Triclinic Gd3CuO6 from first principles

The starting structure is a calculated one, made by putting other elements into a structure from the Materials Project or the Crystallography Open Database and relaxing it with the learned potential PET-OMat.

PBEsol: plane-wave DFT, gave the structure
HSE06: hybrid DFT, at the PBEsol geometry
SevenNet-0+D3(BJ): machine-learned potential, relaxed for itself

Computing times, on virtual CPUs of a shared AMD EPYC server
Method | k-points | One run
PBEsol | 7×4×4 | 91 s on 1 CPU
r2SCAN | 7×4×4 | 80 s on 1 CPU
HSE06 | 4×3×2 | 59 s on 2 CPUs
HISS | 4×3×2 | 75 s on 2 CPUs
SevenNet-0+D3(BJ) | n/a | under 1 s on 1 CPU
PBEsol+DMFT (w2dynamics) | 10×6×6 | not given
One run is the wall time to compute the 10-atom cell from scratch, at fixed geometry with those k-points, plus any analysis of its bands, orbitals and charges, which differs between methods. DMFT's k-points and times are for primitive cells, which can have fewer atoms, and one run covers its bands and all the iterations of its loop.

PBEsol: Without U the 4f levels lie too near the Fermi level. HSE06: An open 4f shell can settle in one of several states, which need not be the lowest. Bulk Gd3CuO6 was computed with parallel spins. At its relaxed geometry under PBEsol, the lower of two antiparallel starts ends within 15 meV per magnetic atom, so the true order is left open.

data_Gd3CuO6
_symmetry_space_group_name_H-M 'P-1'
_symmetry_Int_Tables_number 2
_cell_length_a 3.663
_cell_length_b 5.416
_cell_length_c 6.764
_cell_angle_alpha 91.62
_cell_angle_beta 102.65
_cell_angle_gamma 91.12
loop_
_atom_site_label
_atom_site_fract_x
_atom_site_fract_y
_atom_site_fract_z
O1 0.1261 0.7937 0.3078
O2 0.143 0.279 0.376
O3 0.5135 0.2559 0.0144
Cu1 0 0 0.5
Gd1 0 0 0
Gd2 0.61 0.5278 0.2723

At 0 K, PBEsol finds no imaginary vibration at the zone centre.

Method | Band gap (eV) | Formation energy (eV/atom) | Spin moment per atom (μB) | Volume per atom (Å³)
PBEsol | 0.40 | −2.807 | 2.10 | 13.08
HSE06 | 1.90 | n/a | 2.10 | n/a
SevenNet-0+D3(BJ) | n/a | −2.822 | n/a | 13.14

In PBEsol the valence edge is mainly O p and Gd f; the conduction edge is mainly O p and Cu d. The hybrid HISS in a DFT program disagrees on the band gap, giving 2.45 eV. Dynamical mean-field theory (PBEsol+DMFT in w2dynamics; U = 9.4 eV and J = 0.98 eV on Cu d; a static U of 8 eV on O p; no 4f states) describes the paramagnet at 600 K. Such results depend on U and J, and a gap is typically 0.6 eV off. The paramagnet is an insulator, whose states are 2% Cu d just below the gap and 31% just above. It has a gap of about 1.2 eV and no large unscreened d moment.